Relaxed structures: Hf2TiC3

In Hf2TiC3, one Ti atom in 4 was replaced by V or Zr. All runs used one cell of 24 atoms, in which the atoms and the lattice relaxed.

V substituting for Ti in Hf2TiC3 (P-3m1), 1 in 4, relaxed in r2SCAN (VASP):
{"group": "P-3m1", "cell": {"a": 6.41, "c": 7.815}, "sites": [["C", "1b", 0, 0, 0.5], ["C", "2d", "1/3", "2/3", 0.8439], ["C", "3f", 0, 0.5, 0.5], ["C", "6i", 0.1645, 0.329, 0.1542], ["Hf", "2d", "1/3", "2/3", 0.3267], ["Hf", "6i", 0.1665, 0.3329, 0.6726], ["Ti", "3e", 0, 0.5, 0], ["V", "1a", 0, 0, 0]]}

V substituting for Ti in Hf2TiC3 (P-3m1), 1 in 4, relaxed in PBEsol (Quantum ESPRESSO):
{"group": "P-3m1", "cell": {"a": 6.37, "c": 7.764}, "sites": [["C", "1b", 0, 0, 0.5], ["C", "2d", "1/3", "2/3", 0.8454], ["C", "3f", 0, 0.5, 0.5], ["C", "6i", 0.1645, 0.3289, 0.1528], ["Hf", "2d", "1/3", "2/3", 0.3259], ["Hf", "6i", 0.1665, 0.333, 0.6731], ["Ti", "3e", 0, 0.5, 0], ["V", "1a", 0, 0, 0]]}

Zr substituting for Ti in Hf2TiC3 (P-3m1), 1 in 4, relaxed in r2SCAN (VASP):
{"group": "P-3m1", "cell": {"a": 6.472, "c": 7.914}, "sites": [["C", "1b", 0, 0, 0.5], ["C", "2d", "1/3", "2/3", 0.842], ["C", "3f", 0, 0.5, 0.5], ["C", "6i", 0.1701, 0.3403, 0.1614], ["Hf", "2d", "1/3", "2/3", 0.3298], ["Hf", "6i", 0.1674, 0.3347, 0.6702], ["Ti", "3e", 0, 0.5, 0], ["Zr", "1a", 0, 0, 0]]}

Zr substituting for Ti in Hf2TiC3 (P-3m1), 1 in 4, relaxed in PBEsol (Quantum ESPRESSO):
{"group": "P-3m1", "cell": {"a": 6.43, "c": 7.86}, "sites": [["C", "1b", 0, 0, 0.5], ["C", "2d", "1/3", "2/3", 0.8435], ["C", "3f", 0, 0.5, 0.5], ["C", "6i", 0.1703, 0.3406, 0.1601], ["Hf", "2d", "1/3", "2/3", 0.3298], ["Hf", "6i", 0.1673, 0.3347, 0.6708], ["Ti", "3e", 0, 0.5, 0], ["Zr", "1a", 0, 0, 0]]}
